Relaxed structures: PbSiGe2

Films of PbSiGe2 with (11-20) faces were cut to different thicknesses. Each has the bulk's composition, and bare surfaces. Indices refer to the conventional cell of the ordered crystal (R3m). On the cubic axes of the simpler crystal in which Si and Pb aren't told apart, (11-20) is of the type {110}. The in-plane lattice was held at the bulk's, and all atoms relaxed.

The (11-20) surface of PbSiGe2 (R3m), 6.2 Å film, relaxed in PBEsol (GPAW):
12
Lattice="7.3337 -0.0047 0 -2.3634 6.8197 0 0 0 17.1628" pbc="T T F"
Ge 1.243 3.833 6.034
Ge 6.145 1.106 6.318
Pb 1.394 6.491 6.829
Si -0.751 3.322 7.324
Si 6.792 0.474 8.581
Ge 1.919 0.829 8.581
Pb 2.431 3.621 8.581
Ge 5.042 4.754 8.581
Si -0.751 3.322 9.839
Pb 1.394 6.491 10.334
Ge 6.145 1.106 10.844
Ge 1.243 3.833 11.129
